Relaxed structures: Ti2Sn

In Ti2Sn, one Ti atom in 24 (14-fold site) was replaced by Zr, Nb or Hf. All runs used one cell of 36 atoms, in which the atoms and the lattice relaxed.

Zr substituting for Ti (14-fold site) in Ti2Sn (P63/mmc), 1 in 24, relaxed in r2SCAN:
{"group": "P-31m", "cell": {"a": 8.216, "c": 11.275}, "sites": [["Sn", "6k", 0, 0.3337, 0.3754], ["Sn", "6k", 0, 0.3353, 0.8739], ["Ti", "1b", 0, 0, 0.5], ["Ti", "2c", "1/3", "2/3", 0], ["Ti", "2d", "1/3", "2/3", 0.5], ["Ti", "2e", 0, 0, 0.2546], ["Ti", "4h", "1/3", "2/3", 0.2504], ["Ti", "6k", 0, 0.3334, 0.6243], ["Ti", "6k", 0, 0.3339, 0.1261], ["Zr", "1a", 0, 0, 0]]}

Zr substituting for Ti (14-fold site) in Ti2Sn (P63/mmc), 1 in 24, relaxed in PBEsol:
{"group": "P-31m", "cell": {"a": 8.15, "c": 11.168}, "sites": [["Sn", "6k", 0, 0.3338, 0.3751], ["Sn", "6k", 0, 0.3358, 0.8738], ["Ti", "1b", 0, 0, 0.5], ["Ti", "2c", "1/3", "2/3", 0], ["Ti", "2d", "1/3", "2/3", 0.5], ["Ti", "2e", 0, 0, 0.2547], ["Ti", "4h", "1/3", "2/3", 0.2504], ["Ti", "6k", 0, 0.3332, 0.6241], ["Ti", "6k", 0, 0.3332, 0.1257], ["Zr", "1a", 0, 0, 0]]}

Zr substituting for Ti (14-fold site) in Ti2Sn (P63/mmc), 1 in 24, relaxed in HSE06:
{"group": "P-31m", "cell": {"a": 8.179, "c": 11.235}, "sites": [["Sn", "6k", 0, 0.3334, 0.3754], ["Sn", "6k", 0, 0.3349, 0.8739], ["Ti", "1b", 0, 0, 0.5], ["Ti", "2c", "1/3", "2/3", 0], ["Ti", "2d", "1/3", "2/3", 0.5], ["Ti", "2e", 0, 0, 0.2542], ["Ti", "4h", "1/3", "2/3", 0.2506], ["Ti", "6k", 0, 0.3337, 0.6243], ["Ti", "6k", 0, 0.3344, 0.1262], ["Zr", "1a", 0, 0, 0]]}

Nb substituting for Ti (14-fold site) in Ti2Sn (P63/mmc), 1 in 24, relaxed in r2SCAN:
{"group": "P-31m", "cell": {"a": 8.196, "c": 11.238}, "sites": [["Nb", "1a", 0, 0, 0], ["Sn", "6k", 0, 0.3338, 0.3727], ["Sn", "6k", 0, 0.3355, 0.8724], ["Ti", "1b", 0, 0, 0.5], ["Ti", "2c", "1/3", "2/3", 0], ["Ti", "2d", "1/3", "2/3", 0.5], ["Ti", "2e", 0, 0, 0.2493], ["Ti", "4h", "1/3", "2/3", 0.25], ["Ti", "6k", 0, 0.3313, 0.1204], ["Ti", "6k", 0, 0.3326, 0.622]]}

Nb substituting for Ti (14-fold site) in Ti2Sn (P63/mmc), 1 in 24, relaxed in PBEsol:
{"group": "P-31m", "cell": {"a": 8.129, "c": 11.141}, "sites": [["Nb", "1a", 0, 0, 0], ["Sn", "6k", 0, 0.3334, 0.3719], ["Sn", "6k", 0, 0.3355, 0.8715], ["Ti", "1b", 0, 0, 0.5], ["Ti", "2c", "1/3", "2/3", 0], ["Ti", "2d", "1/3", "2/3", 0.5], ["Ti", "2e", 0, 0, 0.25], ["Ti", "4h", "1/3", "2/3", 0.25], ["Ti", "6k", 0, 0.3312, 0.1193], ["Ti", "6k", 0, 0.3332, 0.6207]]}

Nb substituting for Ti (14-fold site) in Ti2Sn (P63/mmc), 1 in 24, relaxed in HSE06:
{"group": "P-31m", "cell": {"a": 8.167, "c": 11.2}, "sites": [["Nb", "1a", 0, 0, 0], ["Sn", "6k", 0, 0.3337, 0.3736], ["Sn", "6k", 0, 0.3342, 0.8734], ["Ti", "1b", 0, 0, 0.5], ["Ti", "2c", "1/3", "2/3", 0], ["Ti", "2d", "1/3", "2/3", 0.5], ["Ti", "2e", 0, 0, 0.2467], ["Ti", "4h", "1/3", "2/3", 0.2497], ["Ti", "6k", 0, 0.3327, 0.6236], ["Ti", "6k", 0, 0.3331, 0.1217]]}

Hf substituting for Ti (14-fold site) in Ti2Sn (P63/mmc), 1 in 24, relaxed in r2SCAN:
{"group": "P-31m", "cell": {"a": 8.211, "c": 11.267}, "sites": [["Hf", "1a", 0, 0, 0], ["Sn", "6k", 0, 0.3336, 0.3754], ["Sn", "6k", 0, 0.3352, 0.8741], ["Ti", "1b", 0, 0, 0.5], ["Ti", "2c", "1/3", "2/3", 0], ["Ti", "2d", "1/3", "2/3", 0.5], ["Ti", "2e", 0, 0, 0.2539], ["Ti", "4h", "1/3", "2/3", 0.2503], ["Ti", "6k", 0, 0.3334, 0.6245], ["Ti", "6k", 0, 0.3335, 0.1259]]}

Hf substituting for Ti (14-fold site) in Ti2Sn (P63/mmc), 1 in 24, relaxed in PBEsol:
{"group": "P-31m", "cell": {"a": 8.147, "c": 11.162}, "sites": [["Hf", "1a", 0, 0, 0], ["Sn", "6k", 0, 0.3337, 0.3752], ["Sn", "6k", 0, 0.3358, 0.874], ["Ti", "1b", 0, 0, 0.5], ["Ti", "2c", "1/3", "2/3", 0], ["Ti", "2d", "1/3", "2/3", 0.5], ["Ti", "2e", 0, 0, 0.2542], ["Ti", "4h", "1/3", "2/3", 0.2502], ["Ti", "6k", 0, 0.3328, 0.1256], ["Ti", "6k", 0, 0.3334, 0.6244]]}

Hf substituting for Ti (14-fold site) in Ti2Sn (P63/mmc), 1 in 24, relaxed in HSE06:
{"group": "P-31m", "cell": {"a": 8.176, "c": 11.229}, "sites": [["Hf", "1a", 0, 0, 0], ["Sn", "6k", 0, 0.3332, 0.3754], ["Sn", "6k", 0, 0.335, 0.874], ["Ti", "1b", 0, 0, 0.5], ["Ti", "2c", "1/3", "2/3", 0], ["Ti", "2d", "1/3", "2/3", 0.5], ["Ti", "2e", 0, 0, 0.254], ["Ti", "4h", "1/3", "2/3", 0.2505], ["Ti", "6k", 0, 0.334, 0.6245], ["Ti", "6k", 0, 0.334, 0.1261]]}
